SrAl2HfO6 (P-3m1)

The starting structure is that of YAlO3 (P6_3/mmc), with Y replaced by equal parts of Sr and Hf in one ordered arrangement.

PBE: plane-wave DFT (VASP), gave the structure
HSE06@PBE: hybrid DFT (GPAW), at the PBE geometry
MACE-MPA-0: machine-learned potential, relaxed for itself
rSCAN: meta-GGA DFT (VASP), at the PBE geometry

Computing times, on virtual CPUs of a shared server
Method | k-points | One run
PBE (VASP) | 11×11×3 | not given
rSCAN (VASP) | 11×11×3 | not given
HSE06@PBE (GPAW) | 6×6×2 | 3.9 min on 6 CPUs
MACE-MPA-0 | n/a | under 1 s on 1 CPU
One run is the wall time to compute the 10-atom cell from scratch, at fixed geometry with those k-points, plus any analysis of its bands, orbitals and charges, which differs between methods.

A machine-learned potential finds that this structure, once disturbed, distorts and gains at least 101 meV per atom.

Property | Method and value
Band gap (eV) | PBE gives 2.76, HSE06@PBE gives 4.51, rSCAN gives 3.15
Formation energy (eV/atom) | PBE gives −2.961, MACE-MPA-0 gives −3.116
Volume per atom (Å³) | PBE gives 12.27, MACE-MPA-0 gives 12.20
Bulk modulus (GPa) | MACE-MPA-0 gives 150
Harmonic-mean electron mass (m_e) | PBE gives 1.389, rSCAN gives 1.443

In PBE the gap is indirect; the valence edge is mainly O p; the conduction edge is mainly Hf d.

At 0 K, MACE-MPA-0 finds no imaginary vibration in a supercell of 40 atoms.

The crystal is trigonal (P-3m1). Its primitive cell in POSCAR format:
SrAl2HfO6
1.0
3.5062 0 0
-1.7531 3.0365 0
0 0 11.5285
O Al Sr Hf
6 2 1 1
Direct
0.6667 0.3333 0.8782
0.3333 0.6667 0.434
0.3333 0.6667 0.1218
0.6667 0.3333 0.566
0 0 0.6973
0 0 0.3027
0.3333 0.6667 0.2696
0.6667 0.3333 0.7304
0 0 0
0 0 0.5

Sr has 6 O at 2.46 Å; Hf has 8 O at 2.16 to 2.27 Å; Al has 5 O at 1.70 to 2.06 Å.